Orthorhombic CuRhNi2Al2 from first principles

CuRhNi2Al2 was built from CoPtNi2Al2 (Amm2; itself made from NiAl by substitution) by replacing Co by Cu, then replacing Pt by Rh.

Method
Structure relaxed by r2SCAN in our DFT code. Also run on that structure: the hybrid HSE06 (our DFT code) and the hybrid HISS (our DFT code). Relaxed separately: the machine-learned potential MACE-MPA-0.

Computing times, on virtual CPUs of a shared AMD EPYC server
Method | k-points | One run
r2SCAN (our DFT code) | 10×10×10 | 95 s on 1 CPU
r2SCAN (VASP) | 10×10×10 | not given
v2-sregTM (VASP) | 10×10×10 | not given
r2SCAN+rVV10 (our DFT code) | 10×10×10 | 86 s on 1 CPU
HISS (our DFT code) | 8×8×8 | 91 s on 4 CPUs
HSE06 (our DFT code) | 8×8×8 | 92 s on 4 CPUs
MACE-MPA-0 | n/a | under 1 s on 1 CPU
One run is the wall time to compute the 6-atom cell from scratch, at fixed geometry with those k-points, plus any analysis of its bands, orbitals and charges, which differs between methods.

The properties listed below are for a state with no moment on Ni. HSE06 tends to make a metal's bands too wide and its moments too large, so a GGA is often nearer to measurement. HISS tends to make a metal's bands too wide and its moments too large, so a GGA is often nearer to measurement. HISS is a doubly range-separated hybrid on PBE, with exact exchange only at middle range. The density of states is a broadened average over interpolated bands, and can be 20% or more from the value at the Fermi level itself.

Structure
The crystal is orthorhombic (Amm2). Its primitive cell in extended XYZ format, in Å:
6
Lattice="0 0 3.6609 5.3536 -1.8696 0 5.354 1.8684 0" pbc="T T T"
Al 9.052 -0.001 1.83
Al 1.681 0 1.83
Cu 7.175 -0.001 0
Ni 10.705 -0.001 0
Ni 3.513 0 0
Rh 5.35 -0.001 1.83

Properties
Property | Method and value
Formation energy (eV/atom) | r2SCAN gives −0.440, MACE-MPA-0 gives −0.439
Volume per atom (Å³) | r2SCAN gives 12.21, MACE-MPA-0 gives 12.57
Bulk modulus (GPa) | MACE-MPA-0 gives 156
Density of states at E_F (states/eV per atom) | r2SCAN gives 0.46, HSE06 gives 0.33, HISS gives 0.31

It has no band gap in r2SCAN, and the states at the Fermi level are mainly Ni d and Rh d. It has none in HISS or HSE06 either.

Stability
At 0 K, MACE-MPA-0 finds no imaginary vibration in a supercell of 48 atoms.